Relaxed structures: KTlCl4

In KTlCl4, a fraction x of the Tl atoms was replaced by In. Every composition used one cell of 12 atoms with 2 of these sites, and the atoms and the lattice relaxed.

KTlCl4 (I41/a), relaxed in r2SCAN (our DFT code):
{"group": "I4_1/a", "origin": 2, "cell": {"a": 6.967, "c": 15.212}, "sites": [["Cl", "16f", 0.169, 0.4958, 0.7121], ["K", "4a", 0, 0.25, 0.125], ["Tl", "4b", 0, 0.25, 0.625]]}

KTlCl4 (I41/a), relaxed in PBEsol+D3(BJ) (Quantum ESPRESSO):
{"group": "I4_1/a", "origin": 2, "cell": {"a": 6.776, "c": 14.662}, "sites": [["Cl", "16f", 0.1774, 0.4966, 0.7157], ["K", "4a", 0, 0.25, 0.125], ["Tl", "4b", 0, 0.25, 0.625]]}

KTlCl4 (I41/a), relaxed in r2SCAN+rVV10 (our DFT code):
{"group": "I4_1/a", "origin": 2, "cell": {"a": 6.886, "c": 14.912}, "sites": [["Cl", "16f", 0.1733, 0.4962, 0.7139], ["K", "4a", 0, 0.25, 0.125], ["Tl", "4b", 0, 0.25, 0.625]]}

K2TlInCl8 (I-4), relaxed in PBEsol (our DFT code):
{"group": "I-4", "cell": {"a": 6.889, "c": 15.127}, "sites": [["Cl", "8g", 0.1651, 0.739, 0.1642], ["Cl", "8g", 0.1685, 0.2479, 0.5877], ["In", "2c", 0, 0.5, 0.25], ["K", "2a", 0, 0, 0], ["K", "2d", 0, 0.5, 0.75], ["Tl", "2b", 0, 0, 0.5]]}

K2TlInCl8 (I-4), relaxed in PBEsol+D3(BJ) (Quantum ESPRESSO):
{"group": "I-4", "cell": {"a": 6.747, "c": 14.618}, "sites": [["Cl", "8g", 0.1719, 0.7406, 0.1615], ["Cl", "8g", 0.1754, 0.2492, 0.5907], ["In", "2c", 0, 0.5, 0.25], ["K", "2a", 0, 0, 0], ["K", "2d", 0, 0.5, 0.75], ["Tl", "2b", 0, 0, 0.5]]}

K2TlInCl8 (I-4), relaxed in r2SCAN+rVV10 (our DFT code):
{"group": "I-4", "cell": {"a": 6.856, "c": 14.914}, "sites": [["Cl", "8g", 0.168, 0.7395, 0.1631], ["Cl", "8g", 0.1698, 0.2504, 0.5884], ["In", "2c", 0, 0.5, 0.25], ["K", "2a", 0, 0, 0], ["K", "2d", 0, 0.5, 0.75], ["Tl", "2b", 0, 0, 0.5]]}

KInCl4 (I41/a), relaxed in PBEsol (our DFT code):
{"group": "I4_1/a", "origin": 2, "cell": {"a": 6.858, "c": 15.109}, "sites": [["Cl", "16f", 0.1626, 0.4921, 0.7108], ["In", "4b", 0, 0.25, 0.625], ["K", "4a", 0, 0.25, 0.125]]}

KInCl4 (I41/a), relaxed in r2SCAN+rVV10 (our DFT code):
{"group": "I4_1/a", "origin": 2, "cell": {"a": 6.822, "c": 14.913}, "sites": [["Cl", "16f", 0.1644, 0.4939, 0.7116], ["In", "4b", 0, 0.25, 0.625], ["K", "4a", 0, 0.25, 0.125]]}
